Triclinic Hg4Se3S from first principles

Hg4Se3S was modelled from HgO (Pnma) by replacing O by S, then replacing 75% of the S by Se in an ordered pattern, then rearranging the Se and S atoms into a pattern of space group P-1.

How was it computed?
r2SCAN+D3(BJ): meta-GGA DFT (VASP), gave the structure
HSE06+D3(BJ): hybrid DFT (VASP), at the r2SCAN+D3(BJ) geometry

Computing times, on virtual CPUs of a shared Intel Xeon server
Method | k-points | One run
r2SCAN+D3(BJ) (VASP) | 4×4×4 | 4.1 min on 8 CPUs
r2SCAN+D4 (VASP) | 4×4×4 | 19 min on 4 CPUs
MVS (VASP) | 4×4×4 | 17 min on 4 CPUs
HSE06+D3(BJ) (VASP) | 2×2×2 | 4.5 min on 16 CPUs
HSE12 (VASP) | 2×2×2 | 4.6 min on 16 CPUs
One run is the wall time to compute the 16-atom cell from scratch, at fixed geometry with those k-points, plus any analysis of its bands, orbitals and charges, which differs between methods.

Spin-orbit coupling is left out of the properties listed below, though the crystal holds Hg. The formation energy's elemental references include the S8 molecule. Optical values are for the mean permittivity over polarisations, from direct transitions, broadened by 0.1 eV or more, and lack excitons, local fields and phonons. They have a k-mesh of their own (6×6×6), which can leave them a few per cent off. For HSE06+D3(BJ) they come from the transitions of r2SCAN+D3(BJ), all moved by the difference between the direct gaps, which can jump by a few tenths of an eV where that gap changes its k-point or its bands. The onset of absorption is not the band gap. In tests on known crystals, it was typically 23% too low in PBEsol and 8% too low in r2SCAN, but 9% too high with the hybrid HSE06.

Where are the atoms?
The crystal is triclinic (P-1). Its primitive cell in extended XYZ format, in Å:
16
Lattice="0.004 6.5459 4.4077 -0.0032 -6.5503 4.4141 7.4169 0.0025 4.4006" pbc="T T T"
Se 6.27 -1.668 4.974
Se 6.377 -1.605 9.372
Se 1.145 1.669 3.88
Se 1.039 1.601 8.305
Se 4.793 -4.953 7.173
Se 2.619 -1.597 6.096
S 4.799 1.68 7.134
S 2.62 4.867 6.129
Hg 4.515 -1.626 7.716
Hg 4.455 4.887 7.67
Hg 2.897 -4.924 5.553
Hg 2.964 1.659 5.593
Hg 6.62 1.632 9.866
Hg 6.572 1.654 5.534
Hg 0.796 -1.636 7.811
Hg 0.843 -1.654 3.321

What does the calculation predict?
Band gap (eV): r2SCAN+D3(BJ) gives 1.30, HSE06+D3(BJ) gives 1.92
Formation energy (eV/atom): r2SCAN+D3(BJ) gives −0.210
Volume per atom (Å³): r2SCAN+D3(BJ) gives 26.78
Onset of strong absorption (10 per μm), in eV: r2SCAN+D3(BJ) gives 2.59, HSE06+D3(BJ) gives 3.13

In r2SCAN+D3(BJ) the gap is indirect; the valence edge is mainly Se p; the conduction edge is mainly Hg s and Se p. Rev-vdW-DF2 in the program VASP disagrees on the band gap, giving 0.76 eV.

What is known of its stability?
At 0 K, the machine-learned potential PET-MAD-S 1.6+D3(BJ) finds no imaginary vibration at the zone centre.